Relaxed structures: Pd5SnTe2

Sheets with different numbers of (001) layers were taken from layered Pd5SnTe2, stacked as in the bulk. Indices refer to the conventional cell of the ordered crystal (I4/mmm). Each sheet stands free in vacuum, and its atoms and in-plane lattice relaxed.

Pd5SnTe2 (I4/mmm), relaxed in rVV10:
{"group": "I4/mmm", "cell": {"a": 4.096, "c": 19.867}, "sites": [["Pd", "2a", 0, 0, 0], ["Pd", "8g", 0, 0.5, 0.1015], ["Sn", "2b", 0, 0, 0.5], ["Te", "4e", 0, 0, 0.1901]]}

Pd5SnTe2 (I4/mmm), relaxed in r2SCAN+D3(BJ)-ATM+SOC:
{"group": "I4/mmm", "cell": {"a": 4.022, "c": 19.661}, "sites": [["Pd", "2a", 0, 0, 0], ["Pd", "8g", 0, 0.5, 0.0999], ["Sn", "2b", 0, 0, 0.5], ["Te", "4e", 0, 0, 0.1874]]}

A sheet of Pd5SnTe2 (I4/mmm), 1 layer, relaxed in r2SCAN+D3(BJ):
8
Lattice="4.0097 0 0 0 4.0097 0 0 0 20.5517" pbc="T T F"
Te 0 0 6.591
Pd 2.005 0 8.311
Pd 0 2.005 8.311
Pd 0 0 10.276
Sn 2.005 2.005 10.276
Pd 2.005 0 12.24
Pd 0 2.005 12.24
Te 0 0 13.961

A sheet of Pd5SnTe2 (I4/mmm), 1 layer, relaxed in rVV10:
8
Lattice="4.094 0 0 0 4.094 0 0 0 20.5517" pbc="T T F"
Te 0 0 6.516
Pd 2.047 0 8.264
Pd 0 2.047 8.264
Pd 0 0 10.276
Sn 2.047 2.047 10.276
Pd 2.047 0 12.288
Pd 0 2.047 12.288
Te 0 0 14.036

A sheet of Pd5SnTe2 (I4/mmm), 1 layer, relaxed in r2SCAN+D3(BJ)-ATM+SOC:
8
Lattice="4.0204 0 0 0 4.0204 0 0 0 20.5517" pbc="T T F"
Te 0 0 6.6
Pd 2.01 0 8.317
Pd 0 2.01 8.317
Pd 0 0 10.276
Sn 2.01 2.01 10.276
Pd 2.01 0 12.234
Pd 0 2.01 12.234
Te 0 0 13.952

A sheet of Pd5SnTe2 (I4/mmm), 2 layers, relaxed in r2SCAN+D3(BJ):
16
Lattice="4.0079 0 0 0 4.0079 0 0 0 30.4852" pbc="T T F"
Te 0 0 6.68
Pd 2.004 0 8.4
Pd 0 2.004 8.4
Pd 0 0 10.365
Sn 2.004 2.004 10.373
Pd 2.004 0 12.336
Pd 0 2.004 12.336
Te 0 0 14.06
Te 2.004 2.004 16.425
Pd 2.004 0 18.149
Pd 0 2.004 18.149
Sn 0 0 20.112
Pd 2.004 2.004 20.12
Pd 2.004 0 22.086
Pd 0 2.004 22.086
Te 2.004 2.004 23.806

A sheet of Pd5SnTe2 (I4/mmm), 2 layers, relaxed in rVV10:
16
Lattice="4.0935 0 0 0 4.0935 0 0 0 30.4852" pbc="T T F"
Te 0 0 6.516
Pd 2.047 0 8.262
Pd 0 2.047 8.262
Pd 0 0 10.275
Sn 2.047 2.047 10.285
Pd 2.047 0 12.294
Pd 0 2.047 12.294
Te 0 0 14.058
Te 2.047 2.047 16.427
Pd 2.047 0 18.191
Pd 0 2.047 18.191
Sn 0 0 20.2
Pd 2.047 2.047 20.21
Pd 2.047 0 22.223
Pd 0 2.047 22.223
Te 2.047 2.047 23.969

A sheet of Pd5SnTe2 (I4/mmm), 2 layers, relaxed in r2SCAN+D3(BJ)-ATM+SOC:
16
Lattice="4.0217 0 0 0 4.0217 0 0 0 30.4852" pbc="T T F"
Te 0 0 6.652
Pd 2.011 0 8.368
Pd 0 2.011 8.368
Pd 0 0 10.327
Sn 2.011 2.011 10.331
Pd 2.011 0 12.29
Pd 0 2.011 12.29
Te 0 0 14.012
Te 2.011 2.011 16.473
Pd 2.011 0 18.196
Pd 0 2.011 18.196
Sn 0 0 20.154
Pd 2.011 2.011 20.158
Pd 2.011 0 22.117
Pd 0 2.011 22.117
Te 2.011 2.011 23.833
